Relaxed structures: BaBiO3

Biaxial strain was applied to BaBiO3 in the (001) plane. Positive strain is tensile. The atoms and the rest of the lattice relaxed, so that the only stress is the imposed one.

BaBiO3 (C2/m), -1.5% biaxial strain in the (001) plane, relaxed in r2SCAN (VASP):
{"group": "C2/m", "cell": {"a": 10.491, "b": 6.065, "c": 6.241, "beta": 124.52}, "sites": [["Ba", "4i", 0.2464, 0, 0.7405], ["Bi", "2a", 0, 0, 0], ["Bi", "2d", 0, 0.5, 0.5], ["O", "4i", 0.2386, 0.5, 0.8128], ["O", "8j", 0.0423, 0.2553, 0.3047]]}

BaBiO3 (C2/m), -1.5% biaxial strain in the (001) plane, relaxed in PBEsol (VASP):
{"group": "C2/m", "cell": {"a": 10.434, "b": 6.034, "c": 6.215, "beta": 124.46}, "sites": [["Ba", "4i", 0.2461, 0, 0.7384], ["Bi", "2a", 0, 0, 0], ["Bi", "2d", 0, 0.5, 0.5], ["O", "4i", 0.2394, 0.5, 0.8203], ["O", "8j", 0.0466, 0.2537, 0.3079]]}

BaBiO3 (C2/m), +3% biaxial strain in the (001) plane, relaxed in r2SCAN (VASP):
{"group": "C2/m", "cell": {"a": 10.494, "b": 6.342, "c": 6.176, "beta": 123.3}, "sites": [["Ba", "4i", 0.2456, 0.5, 0.2375], ["Bi", "2a", 0, 0, 0], ["Bi", "2d", 0, 0.5, 0.5], ["O", "4i", 0.2413, 0.5, 0.6687], ["O", "8j", 0.037, 0.2619, 0.7782]]}

BaBiO3 (C2/m), +3% biaxial strain in the (001) plane, relaxed in PBEsol (VASP):
{"group": "C2/m", "cell": {"a": 10.441, "b": 6.31, "c": 6.145, "beta": 123.33}, "sites": [["Ba", "4i", 0.2453, 0.5, 0.2343], ["Bi", "2a", 0, 0, 0], ["Bi", "2d", 0, 0.5, 0.5], ["O", "4i", 0.2428, 0.5, 0.6628], ["O", "8j", 0.0423, 0.2604, 0.7845]]}

BaBiO3 (C2/m), +3% biaxial strain in the (001) plane, other dimensions held, relaxed in r2SCAN (VASP):
{"group": "C2/m", "cell": {"a": 10.748, "b": 6.342, "c": 6.277, "beta": 124.48}, "sites": [["Ba", "4i", 0.2483, 0.5, 0.2404], ["Bi", "2a", 0, 0, 0], ["Bi", "2d", 0, 0.5, 0.5], ["O", "4i", 0.2399, 0.5, 0.6686], ["O", "8j", 0.038, 0.2602, 0.7777]]}

BaBiO3 (C2/m), +3% biaxial strain in the (001) plane, other dimensions held, relaxed in PBEsol (VASP):
{"group": "C2/m", "cell": {"a": 10.704, "b": 6.31, "c": 6.249, "beta": 124.55}, "sites": [["Ba", "4i", 0.2484, 0.5, 0.2374], ["Bi", "2a", 0, 0, 0], ["Bi", "2d", 0, 0.5, 0.5], ["O", "4i", 0.2411, 0.5, 0.6622], ["O", "8j", 0.0434, 0.2587, 0.7839]]}
